Relaxed structures: PtAu

Superlattices of PtAu and PdAu were built with (0001) interfaces. Each has n planes of Pt and then n of Pd, and n was varied. Each stands free: its atoms and lattice relaxed, so the two kinds of layer share one in-plane lattice. The two pure crystals are given unstrained, in the same structure.

PdPtAu2 (P-6m2), 2 + 2 superlattice, relaxed in LDA (VASP):
{"group": "P-6m2", "cell": {"a": 2.771, "c": 18.763}, "sites": [["Au", "1a", 0, 0, 0], ["Au", "1b", 0, 0, 0.5], ["Au", "2g", 0, 0, 0.2465], ["Pd", "2i", "2/3", "1/3", 0.1233], ["Pt", "2i", "2/3", "1/3", 0.3734]]}

PdPtAu2 (P-6m2), 3 + 3 superlattice, relaxed in LDA (VASP):
{"group": "P-6m2", "cell": {"a": 2.773, "c": 28.124}, "sites": [["Au", "2g", 0, 0, 0.0823], ["Au", "2g", 0, 0, 0.2467], ["Au", "2g", 0, 0, 0.4157], ["Pd", "1e", "2/3", "1/3", 0], ["Pd", "2i", "2/3", "1/3", 0.1646], ["Pt", "1f", "2/3", "1/3", 0.5], ["Pt", "2i", "2/3", "1/3", 0.3313]]}

PdPtAu2 (P-6m2), 4 + 4 superlattice, relaxed in LDA (VASP):
{"group": "P-6m2", "cell": {"a": 2.775, "c": 37.425}, "sites": [["Au", "1a", 0, 0, 0], ["Au", "1b", 0, 0, 0.5], ["Au", "2g", 0, 0, 0.1235], ["Au", "2g", 0, 0, 0.2468], ["Au", "2g", 0, 0, 0.3735], ["Pd", "2i", "2/3", "1/3", 0.0617], ["Pd", "2i", "2/3", "1/3", 0.1852], ["Pt", "2i", "2/3", "1/3", 0.3102], ["Pt", "2i", "2/3", "1/3", 0.4368]]}

PdAu (P-6m2), relaxed in LDA (VASP):
{"group": "P-6m2", "cell": {"a": 2.781, "c": 4.613}, "sites": [["Au", "1b", 0, 0, 0.5], ["Pd", "1e", "2/3", "1/3", 0]]}
